Relaxed structures: Si3CGe2

Biaxial strain was applied to Si3CGe2 in the (0001) plane. Positive strain is tensile. Indices refer to the conventional cell of the ordered crystal (P3m1). The atoms and the rest of the lattice relaxed, so that the only stress is the imposed one.

Si3CGe2 (P3m1), relaxed in SCAN (VASP):
{"group": "P3m1", "cell": {"a": 3.658, "c": 9.066}, "sites": [["C", "1a", 0, 0, 0.7564], ["Ge", "1b", "1/3", "2/3", 0.4322], ["Ge", "1c", "2/3", "1/3", 0.0694], ["Si", "1a", 0, 0, 0.9662], ["Si", "1b", "1/3", "2/3", 0.6947], ["Si", "1c", "2/3", "1/3", 0.331]]}

Si3CGe2 (P3m1), +1% biaxial strain in the (0001) plane, relaxed in PBEsol (GPAW):
{"group": "P3m1", "cell": {"a": 3.679, "c": 9.077}, "sites": [["C", "1a", 0, 0, 0.7545], ["Ge", "1b", "1/3", "2/3", 0.4339], ["Ge", "1c", "2/3", "1/3", 0.0694], ["Si", "1a", 0, 0, 0.9641], ["Si", "1b", "1/3", "2/3", 0.697], ["Si", "1c", "2/3", "1/3", 0.3312]]}

Si3CGe2 (P3m1), +2% biaxial strain in the (0001) plane, relaxed in PBEsol (GPAW):
{"group": "P3m1", "cell": {"a": 3.716, "c": 9.041}, "sites": [["C", "1a", 0, 0, 0.7548], ["Ge", "1b", "1/3", "2/3", 0.4326], ["Ge", "1c", "2/3", "1/3", 0.0687], ["Si", "1a", 0, 0, 0.9652], ["Si", "1b", "1/3", "2/3", 0.6968], ["Si", "1c", "2/3", "1/3", 0.3319]]}

Si3CGe2 (P3m1), +3% biaxial strain in the (0001) plane, relaxed in PBEsol (GPAW):
{"group": "P3m1", "cell": {"a": 3.752, "c": 9.008}, "sites": [["C", "1a", 0, 0, 0.7551], ["Ge", "1b", "1/3", "2/3", 0.4314], ["Ge", "1c", "2/3", "1/3", 0.068], ["Si", "1a", 0, 0, 0.9661], ["Si", "1b", "1/3", "2/3", 0.6967], ["Si", "1c", "2/3", "1/3", 0.3327]]}

Si3CGe2 (P3m1), +3% biaxial strain in the (0001) plane, relaxed in SCAN (VASP):
{"group": "P3m1", "cell": {"a": 3.767, "c": 8.973}, "sites": [["C", "1a", 0, 0, 0.7571], ["Ge", "1b", "1/3", "2/3", 0.4291], ["Ge", "1c", "2/3", "1/3", 0.0676], ["Si", "1a", 0, 0, 0.9686], ["Si", "1b", "1/3", "2/3", 0.6945], ["Si", "1c", "2/3", "1/3", 0.3331]]}

Si3CGe2 (P3m1), +3% biaxial strain in the (0001) plane, other dimensions held, relaxed in PBEsol (GPAW):
{"group": "P3m1", "cell": {"a": 3.752, "c": 9.113}, "sites": [["C", "1a", 0, 0, 0.7559], ["Ge", "1b", "1/3", "2/3", 0.4318], ["Ge", "1c", "2/3", "1/3", 0.0682], ["Si", "1a", 0, 0, 0.9655], ["Si", "1b", "1/3", "2/3", 0.6965], ["Si", "1c", "2/3", "1/3", 0.332]]}
